Relaxed structures: Mo4CoNi

Hydrostatic pressure was applied to Mo4CoNi. The atoms and the lattice relaxed at each pressure.

Mo4CoNi (R-3m), at 1.5 GPa, spin-polarized, relaxed in PBE (VASP):
{"group": "R-3m", "cell": {"a": 4.345, "c": 16.989}, "sites": [["Co", "3a", 0, 0, 0], ["Mo", "6c", 0, 0, 0.1357], ["Mo", "6c", 0, 0, 0.3612], ["Ni", "3b", 0, 0, 0.5]]}

Mo4CoNi (R-3m), at 3 GPa, spin-polarized, relaxed in PBE (VASP):
{"group": "R-3m", "cell": {"a": 4.349, "c": 16.816}, "sites": [["Co", "3a", 0, 0, 0], ["Mo", "6c", 0, 0, 0.1364], ["Mo", "6c", 0, 0, 0.3605], ["Ni", "3b", 0, 0, 0.5]]}

Mo4CoNi (R-3m), at 6 GPa, spin-polarized, relaxed in PBE (VASP):
{"group": "R-3m", "cell": {"a": 4.356, "c": 16.475}, "sites": [["Co", "3a", 0, 0, 0], ["Mo", "6c", 0, 0, 0.1379], ["Mo", "6c", 0, 0, 0.359], ["Ni", "3b", 0, 0, 0.5]]}
